Relaxed structures: Cs2MoOF5

In Cs2MoOF5, a fraction x of the Cs atoms was replaced by K. Every composition used one cell of 9 atoms with 2 of these sites, and the atoms and the lattice relaxed.

Cs2MoOF5 (I4mm), spin-polarized, relaxed in HSE06 (VASP):
{"group": "I4mm", "cell": {"a": 6.574, "c": 9.217}, "sites": [["Cs", "4b", 0, 0.5, 0.0009], ["F", "2a", 0, 0, 0.5413], ["F", "8c", 0.2098, 0.2098, 0.7372], ["Mo", "2a", 0, 0, 0.7594], ["O", "2a", 0, 0, 0.9427]]}

Cs2MoOF5 (I4mm), spin-polarized, relaxed in PBEsol (Quantum ESPRESSO):
{"group": "I4mm", "cell": {"a": 6.429, "c": 9.007}, "sites": [["Cs", "4b", 0, 0.5, 0.4989], ["F", "2a", 0, 0, 0.5373], ["F", "8c", 0.2145, 0.2145, 0.7373], ["Mo", "2a", 0, 0, 0.7599], ["O", "2a", 0, 0, 0.9499]]}

Cs2MoOF5 (I4mm), spin-polarized, relaxed in r2SCAN (VASP):
{"group": "I4mm", "cell": {"a": 6.476, "c": 9.013}, "sites": [["Cs", "4b", 0, 0.5, 0.4979], ["F", "2a", 0, 0, 0.5369], ["F", "8c", 0.214, 0.214, 0.7378], ["Mo", "2a", 0, 0, 0.7604], ["O", "2a", 0, 0, 0.9497]]}

CsKMoOF5 (Imm2), spin-polarized, unstable to distortion according to a learned potential, relaxed in PBEsol (Quantum ESPRESSO):
{"group": "Imm2", "cell": {"a": 6.215, "b": 6.226, "c": 9.059}, "sites": [["Cs", "2b", 0, 0.5, 0.9989], ["F", "2a", 0, 0, 0.5341], ["F", "8e", 0.2159, 0.2259, 0.7305], ["K", "2b", 0, 0.5, 0.5378], ["Mo", "2a", 0, 0, 0.7561], ["O", "2a", 0, 0, 0.9451]]}

CsKMoOF5 (Imm2), spin-polarized, unstable to distortion according to a learned potential, relaxed in r2SCAN (VASP):
{"group": "Imm2", "cell": {"a": 6.207, "b": 6.265, "c": 8.953}, "sites": [["Cs", "2b", 0, 0.5, 0.996], ["F", "2a", 0, 0, 0.5324], ["F", "8e", 0.2175, 0.2255, 0.7323], ["K", "2b", 0, 0.5, 0.5299], ["Mo", "2a", 0, 0, 0.7579], ["O", "2a", 0, 0, 0.9486]]}

K2MoOF5 (I4mm), spin-polarized, unstable to distortion according to a learned potential, relaxed in HSE06 (VASP):
{"group": "I4mm", "cell": {"a": 6.046, "c": 8.63}, "sites": [["F", "2a", 0, 0, 0.5259], ["F", "8c", 0.2269, 0.2269, 0.7324], ["K", "4b", 0, 0.5, 0.0123], ["Mo", "2a", 0, 0, 0.7591], ["O", "2a", 0, 0, 0.9549]]}

K2MoOF5 (I4mm), spin-polarized, unstable to distortion according to a learned potential, relaxed in PBEsol (Quantum ESPRESSO):
{"group": "I4mm", "cell": {"a": 5.95, "c": 8.482}, "sites": [["F", "2a", 0, 0, 0.5229], ["F", "8c", 0.2305, 0.2305, 0.7326], ["K", "4b", 0, 0.5, 0.0099], ["Mo", "2a", 0, 0, 0.7596], ["O", "2a", 0, 0, 0.9613]]}

K2MoOF5 (I4mm), spin-polarized, unstable to distortion according to a learned potential, relaxed in r2SCAN (VASP):
{"group": "I4mm", "cell": {"a": 5.931, "c": 8.299}, "sites": [["F", "2a", 0, 0, 0.5189], ["F", "8c", 0.2326, 0.2326, 0.7351], ["K", "4b", 0, 0.5, 0.0031], ["Mo", "2a", 0, 0, 0.7616], ["O", "2a", 0, 0, 0.967]]}
